Relaxed structures: Sr2SnO4

In Sr2SnO4, one Sn atom in 4 was replaced by Cu or Se. All runs used one cell of 28 atoms, in which the atoms and the lattice relaxed.

Cu substituting for Sn in Sr2SnO4 (P42/ncm), 1 in 4, spin-polarized, relaxed in HSE06:
{"group": "C2/m", "cell": {"a": 8.02, "b": 7.956, "c": 12.571, "beta": 90.17}, "sites": [["Cu", "2a", 0, 0, 0], ["O", "4g", 0, 0.2402, 0], ["O", "4h", 0, 0.2064, 0.5], ["O", "4i", 0.0122, 0, 0.1515], ["O", "4i", 0.0134, 0.5, 0.8395], ["O", "4i", 0.2081, 0.5, 0.5117], ["O", "4i", 0.2471, 0, 0.9912], ["O", "8j", 0.2471, 0.2665, 0.3353], ["Sn", "2b", 0, 0.5, 0], ["Sn", "4f", 0.25, 0.25, 0.5], ["Sr", "4i", 0.0002, 0, 0.6536], ["Sr", "4i", 0.0109, 0.5, 0.349], ["Sr", "8j", 0.2494, 0.2537, 0.8605]]}

Cu substituting for Sn in Sr2SnO4 (P42/ncm), 1 in 4, spin-polarized, relaxed in PBEsol:
{"group": "C2/m", "cell": {"a": 8.115, "b": 8.027, "c": 12.315, "beta": 90.04}, "sites": [["Cu", "2a", 0, 0, 0], ["O", "4g", 0, 0.2408, 0], ["O", "4h", 0, 0.2474, 0.5], ["O", "4i", 0.0281, 0, 0.1539], ["O", "4i", 0.0318, 0.5, 0.8363], ["O", "4i", 0.2486, 0, 0.9793], ["O", "4i", 0.2488, 0.5, 0.5297], ["O", "8j", 0.2499, 0.2892, 0.3341], ["Sn", "2b", 0, 0.5, 0], ["Sn", "4f", 0.25, 0.25, 0.5], ["Sr", "4i", 0.0121, 0, 0.6521], ["Sr", "4i", 0.0137, 0.5, 0.3526], ["Sr", "8j", 0.2491, 0.24, 0.1403]]}

Cu substituting for Sn in Sr2SnO4 (P42/ncm), 1 in 4, spin-polarized, relaxed in r2SCAN:
{"group": "C2/m", "cell": {"a": 8.008, "b": 7.944, "c": 12.656, "beta": 90.13}, "sites": [["Cu", "2a", 0, 0, 0], ["O", "4g", 0, 0.2406, 0], ["O", "4h", 0, 0.2054, 0.5], ["O", "4i", 0.009, 0, 0.1527], ["O", "4i", 0.0093, 0.5, 0.8395], ["O", "4i", 0.2064, 0.5, 0.5079], ["O", "4i", 0.2471, 0, 0.9937], ["O", "8j", 0.2479, 0.2613, 0.3352], ["Sn", "2b", 0, 0.5, 0], ["Sn", "4f", 0.25, 0.25, 0.5], ["Sr", "4i", 0.0006, 0, 0.3458], ["Sr", "4i", 0.0079, 0.5, 0.349], ["Sr", "8j", 0.2495, 0.2526, 0.8601]]}

Se substituting for Sn in Sr2SnO4 (P42/ncm), 1 in 4, relaxed in HSE06:
{"group": "C2/m", "cell": {"a": 8.148, "b": 8.135, "c": 12.443, "beta": 90.06}, "sites": [["O", "4g", 0, 0.2465, 0], ["O", "4h", 0, 0.25, 0.5], ["O", "4i", 0.0373, 0.5, 0.8379], ["O", "4i", 0.0387, 0, 0.1617], ["O", "4i", 0.2474, 0, 0.9752], ["O", "4i", 0.2498, 0.5, 0.5263], ["O", "8j", 0.2497, 0.2884, 0.337], ["Se", "2a", 0, 0, 0], ["Sn", "2b", 0, 0.5, 0], ["Sn", "4f", 0.25, 0.25, 0.5], ["Sr", "4i", 0.0128, 0.5, 0.3531], ["Sr", "4i", 0.013, 0, 0.6473], ["Sr", "8j", 0.2489, 0.2369, 0.1455]]}

Se substituting for Sn in Sr2SnO4 (P42/ncm), 1 in 4, relaxed in PBEsol:
{"group": "C2/m", "cell": {"a": 8.167, "b": 8.149, "c": 12.353, "beta": 90.07}, "sites": [["O", "4g", 0, 0.2463, 0], ["O", "4h", 0, 0.2498, 0.5], ["O", "4i", 0.0417, 0.5, 0.8364], ["O", "4i", 0.0429, 0, 0.1632], ["O", "4i", 0.2476, 0, 0.9715], ["O", "4i", 0.2497, 0.5, 0.53], ["O", "8j", 0.2497, 0.2926, 0.3356], ["Se", "2a", 0, 0, 0], ["Sn", "2b", 0, 0.5, 0], ["Sn", "4f", 0.25, 0.25, 0.5], ["Sr", "4i", 0.0143, 0.5, 0.3533], ["Sr", "4i", 0.0143, 0, 0.6471], ["Sr", "8j", 0.2489, 0.2355, 0.1454]]}

Se substituting for Sn in Sr2SnO4 (P42/ncm), 1 in 4, relaxed in r2SCAN:
{"group": "C2/m", "cell": {"a": 8.144, "b": 8.134, "c": 12.511, "beta": 90.06}, "sites": [["O", "4g", 0, 0.2471, 0], ["O", "4h", 0, 0.2501, 0.5], ["O", "4i", 0.0344, 0.5, 0.8377], ["O", "4i", 0.0361, 0, 0.1631], ["O", "4i", 0.248, 0, 0.9765], ["O", "4i", 0.2499, 0.5, 0.5241], ["O", "8j", 0.2497, 0.2852, 0.3369], ["Se", "2a", 0, 0, 0], ["Sn", "2b", 0, 0.5, 0], ["Sn", "4f", 0.25, 0.25, 0.5], ["Sr", "4i", 0.0111, 0.5, 0.3531], ["Sr", "4i", 0.0115, 0, 0.6468], ["Sr", "8j", 0.2491, 0.2385, 0.1456]]}
